Orthorhombic Ta2Ti3Pt3 from first principles

Ta2Ti3Pt3 was derived from Ta5Pt3 (Cmmm) by replacing 60% of the Ta by Ti in an ordered pattern.

Structure relaxed by r2SCAN in the program VASP. Also run on that structure: the hybrid HSE06 (VASP). Relaxed separately: PBEsol (VASP) and the machine-learned potential MACE-MPA-0.

Computing times, on virtual CPUs of a shared Intel Xeon server
Method | k-points | One run
r2SCAN (VASP) | 7×7×9 | not given
r2SCAN (GPAW) | 7×7×9 | 3.6 min on 8 CPUs
PBEsol (VASP) | 7×7×9 | not given
LAK (VASP) | 7×7×9 | not given
HSE06 (VASP) | 6×6×8 | not given
MACE-MPA-0 | n/a | under 1 s on 1 CPU
One run is the wall time to compute the 8-atom cell from scratch, at fixed geometry with those k-points, plus any analysis of its bands, orbitals and charges, which differs between methods. HSE06 (VASP) takes its exact exchange from every second k-point along each axis.

HSE06 tends to make a metal's bands too wide and its moments too large, so a GGA is often nearer to measurement. The density of states is a broadened average over interpolated bands, and can be 20% or more from the value at the Fermi level itself.

{"space_group": "Cmmm (No. 65)", "abc_angstrom": [7.87, 8.192, 4.003], "angles": [90, 90, 90], "sites": [["Ti", "2a", 0, 0, 0], ["Ta", "4e", 0.25, 0.25, 0], ["Ti", "4j", 0, 0.2705, 0.5], ["Pt", "2b", 0, 0.5, 0], ["Pt", "4h", 0.2408, 0, 0.5]]}

At 0 K, MACE-MPA-0 finds no imaginary vibration in a supercell of 64 atoms. Its r2SCAN energy of mixing from Ta5Pt3 and Ti5Pt3 in the Cmmm structure is +12 meV/atom.

Formation energy (eV/atom): r2SCAN gives −0.646, PBEsol gives −0.616, MACE-MPA-0 gives −0.608
Volume per atom (Å³): r2SCAN gives 16.13, PBEsol gives 15.75, MACE-MPA-0 gives 16.20
Bulk modulus (GPa): MACE-MPA-0 gives 185
Density of states within 0.4 eV of E_F (states/eV per atom): r2SCAN gives 0.94, HSE06 gives 0.72, PBEsol gives 1.00

It has no band gap in r2SCAN, and the states at the Fermi level are mainly Ti d and Ta d. It has none in HSE06 either. Local-orbital vdW-DF-C09 in the program SIESTA has no result, as it relaxes the crystal to another structure. The force field EAM has no result, as it relaxes the crystal to another structure.